Computed properties of MnSiO3 (Pmma)

This crystal was derived from CuSiO3 (Pmma) by replacing Cu by Mn.

VASP relaxed the cell in rev-vdW-DF2, with PBE PAW potentials (O, Si, Mn_pv), a 520 eV cutoff, Gaussian smearing of 0.02 eV. That geometry also served for the hybrid HSE06 (Quantum ESPRESSO). A copy was also relaxed with r2SCAN+rVV10 (VASP).

Computing times, on virtual CPUs of a shared Intel Xeon server
Method | k-points | One run
rev-vdW-DF2 (VASP) | 3×9×6 | not given
r2SCAN+rVV10 (VASP) | 3×9×6 | not given
r2SCAN0 (VASP) | 2×5×3 | not given
HSE06 (Quantum ESPRESSO) | 2×5×3 | 19 min on 16 CPUs
PBEsol+DMFT (w2dynamics) | 12×8×4 | not given
One run is the wall time to compute the 10-atom cell from scratch, at fixed geometry with those k-points, plus any analysis of its bands, orbitals and charges, which differs between methods. DMFT's k-points and times are for primitive cells, which can have fewer atoms, and one run covers its bands and all the iterations of its loop.

A machine-learned potential finds that this structure, once disturbed, distorts and gains at least 30 meV per atom. The formation energy's elemental references include antiferromagnetic fcc Mn. Bulk MnSiO3 was computed with parallel spins. At its relaxed geometry under rev-vdW-DF2, one antiparallel start ends about 70 meV per magnetic atom lower, so the moment, gap and stability given are not the ground state's.

Property | rev-vdW-DF2 | HSE06 | r2SCAN+rVV10
Band gap (eV) | 0.06 | 2.49 | 1.10
Formation energy (eV/atom) | −2.223 | n/a | n/a
Spin moment per atom (μB) | 1.00 | 1.00 | 1.00
Volume per atom (Å³) | 11.99 | n/a | 11.73

The rev-vdW-DF2 gap is so narrow that the bands may be crossed or inverted. r2SCAN0 typically makes a semiconductor's gap 0.7 eV too wide. The hybrid r2SCAN0 in the program VASP disagrees on the band gap, giving 3.84 eV. TASK in the program GPAW has no result, as it didn't converge within the allowed steps. Dynamical mean-field theory (PBEsol+DMFT in w2dynamics; U = 6.8 eV and J = 0.76 eV on Mn d; a static U of 8 eV on O p) describes the paramagnet at 600 K. Such results depend on U and J, and a gap is typically 0.6 eV off. The paramagnet is an insulator, whose gap is set by a wide band with few states. It has a gap of about 3.5 eV and unscreened d moments of up to 4.8 μB.

At 0 K, rev-vdW-DF2 finds it unstable in this magnetic order.

data_MnSiO3
_symmetry_space_group_name_H-M 'Pmma'
_symmetry_Int_Tables_number 51
_cell_length_a 8.957
_cell_length_b 2.931
_cell_length_c 4.567
_cell_angle_alpha 90
_cell_angle_beta 90
_cell_angle_gamma 90
loop_
_atom_site_label
_atom_site_fract_x
_atom_site_fract_y
_atom_site_fract_z
O1 0.25 0 0.6365
O2 0.1003 0.5 0.2403
Si1 0.25 0.5 0.4385
Mn1 0 0 0